Trigonal CsRbZn2P2 from first principles

This crystal was modelled from CsNaZn2P2 (P-3m1) by replacing Na by Rb.

How was it computed?
Structure relaxed by r2SCAN in the program VASP. Also run on that structure: the hybrid HSE06 (VASP).

Computing times, on virtual CPUs of a shared AMD EPYC server
Method | k-points | One run
r2SCAN (VASP) | 7×7×3 | not given
SCAN (GPAW) | 7×7×3 | 5 min on 6 CPUs
mTASK (VASP) | 7×7×3 | not given
HSE06 (VASP) | 4×4×2 | not given
RS-DDH (VASP) | 4×4×2 | not given
One run is the wall time to compute the 6-atom cell from scratch, at fixed geometry with those k-points, plus any analysis of its bands, orbitals and charges, which differs between methods. One run of RS-DDH (VASP) leaves out the run for its permittivity.

The formation energy's elemental references include orthorhombic P. For the thermal conductivity, force constants were fitted to randomly displaced supercells, with k-meshes of their own, for the phonons' Boltzmann equation with three-phonon, four-phonon and isotope scattering. The crystal is perfect, ordered and at its 0 K volume, and conduction and scattering by electrons are left out. With r2SCAN or PBEsol, half of about 90 measured crystals came within a fifth and nine in ten within a factor of 2, not counting the softest and most anharmonic, for which no value is given. Where no program gave Born charges under r2SCAN, PBEsol's were used, which in eleven tests changed a value by up to 4%. A random alloy can conduct several times less than an ordered one, and tens of times less if its masses differ widely. A learned potential lacks long-range dipole forces, and is typically 10 to 25% from DFT.

Where are the atoms?
The crystal is trigonal (P-3m1). Its primitive cell in POSCAR format:
CsRbZn2P2
1.0
4.0881 0 0
-2.0441 3.5404 0
0 0 11.283
Rb P Zn Cs
1 2 2 1
Direct
0 0 0.5
0.3333 0.6667 0.7409
0.6667 0.3333 0.2591
0.3333 0.6667 0.2591
0.6667 0.3333 0.7409
0 0 0

What is known of its stability?
At 0 K, PBEsol in the program VASP finds no imaginary vibration at the zone centre.

What does the calculation predict?
Property | r2SCAN | HSE06
Band gap (eV) | 0.83 | 1.27
Formation energy (eV/atom) | −0.539 | n/a
Volume per atom (Å³) | 27.22 | n/a
Mean lattice thermal conductivity at 300 K (W/(m K)) | 3.70 | n/a

In r2SCAN the gap is indirect; the valence edge is mainly P p; the conduction edge is mainly Zn p and Cs d. mTASK in the program VASP disagrees on the band gap, giving 1.97 eV. The machine-learned potential PET-OMat-S disagrees on the mean lattice thermal conductivity at 300 K, giving 2.25 W/(m K).